Cu2CdHfO4 (I4mm)

Cu2CdHfO4 was derived from Cu2CdSnO4 (I4mm; itself made from SnO by substitution) by replacing Sn by Hf.

r2SCAN: meta-GGA DFT (VASP), gave the structure
PBEsol: plane-wave DFT (VASP), relaxed for itself
SevenNet-0: machine-learned potential, relaxed for itself

Computing times, on virtual CPUs of a shared Intel Xeon server
Method | k-points | One run
r2SCAN (VASP) | 9×9×9 | not given
r2SCAN (GPAW) | 9×9×9 | 5.9 min on 8 CPUs
PBEsol (VASP) | 9×9×9 | not given
MS2 (VASP) | 9×9×9 | not given
SevenNet-0 | n/a | under 1 s on 1 CPU
One run is the wall time to compute the 8-atom cell from scratch, at fixed geometry with those k-points, plus any analysis of its bands, orbitals and charges, which differs between methods.

A machine-learned potential finds that this structure, once disturbed, distorts and gains at least 260 meV per atom. The density of states is a broadened average over interpolated bands, and can be 20% or more from the value at the Fermi level itself.

The crystal is tetragonal (I4mm). Its primitive cell in POSCAR format:
Cu2CdHfO4
1.0
-2.8303 2.8303 3.0649
2.8303 -2.8303 3.0649
2.8303 2.8303 -3.0649
O Cu Cd Hf
4 2 1 1
Direct
0.4812 0.4812 0.537
0.9441 0.4812 0
0.9441 0.9441 0.463
0.4812 0.9441 0
0.6999 0.1999 0.5
0.1999 0.6999 0.5
0.3899 0.3899 0
0.8597 0.8597 0

Formation energy (eV/atom): r2SCAN gives −1.384, PBEsol gives −1.262
Volume per atom (Å³): r2SCAN gives 12.28, PBEsol gives 11.88, SevenNet-0 gives 12.21
Density of states at E_F (states/eV per atom): r2SCAN gives 0.25, PBEsol gives 0.27

It has no band gap in r2SCAN, and the states at the Fermi level are mainly Cu d and O p.

At 0 K, SevenNet-0 finds it unstable, with imaginary vibration at the zone centre (down to 132i cm⁻¹).